Relaxed structures: InGaO3

The amount of H in InGaO3 was varied, by putting it in place of one O atom (2-fold site) in cells of 40 and 10 atoms. In each cell the atoms and the lattice relaxed.

H substituting for O (2-fold site) in InGaO3 (R32), 4.17% H, relaxed in PBE (VASP):
{"group": "C2", "cell": {"a": 11.287, "b": 10.807, "c": 7.768, "beta": 94.17}, "sites": [["Ga", "4c", 0.1054, 0.0016, 0.8958], ["Ga", "4c", 0.1055, 0.4987, 0.8939], ["Ga", "4c", 0.1434, 0.7517, 0.6075], ["Ga", "4c", 0.1504, 0.247, 0.6075], ["H", "2b", 0, 0.3096, 0.5], ["In", "4c", 0.1088, 0.9993, 0.3921], ["In", "4c", 0.1124, 0.5098, 0.3879], ["In", "4c", 0.1411, 0.7521, 0.1011], ["In", "4c", 0.1413, 0.2499, 0.109], ["O", "2a", 0, 0.1393, 0], ["O", "2a", 0, 0.6367, 0], ["O", "2b", 0, 0.84, 0.5], ["O", "4c", 0.0671, 0.4284, 0.145], ["O", "4c", 0.0695, 0.9312, 0.139], ["O", "4c", 0.0788, 0.5786, 0.6573], ["O", "4c", 0.0831, 0.0805, 0.6612], ["O", "4c", 0.1682, 0.3303, 0.8393], ["O", "4c", 0.1695, 0.8317, 0.8371], ["O", "4c", 0.1789, 0.6881, 0.3584], ["O", "4c", 0.1818, 0.1797, 0.3623], ["O", "4c", 0.2442, 0.3908, 0.4996], ["O", "4c", 0.2487, 0.5879, 0.9994]]}

H substituting for O (2-fold site) in InGaO3 (R32), 16.7% H, relaxed in PBE (VASP):
10
Lattice="0.0005 5.3955 -0.1093 0 2.6032 4.7272 4.7832 2.7297 -1.6489" pbc="T T T"
O 4.766 3.558 -0.151
O 0.017 3.685 -0.077
In 1.603 5.266 -0.003
O 2.277 1.888 0.253
Ga 0.889 2.613 1.539
Ga 3.896 8.088 1.475
O 2.506 4.168 1.57
H 0 3.737 2.769
O 2.392 7.273 2.796
In 3.18 5.305 3.244
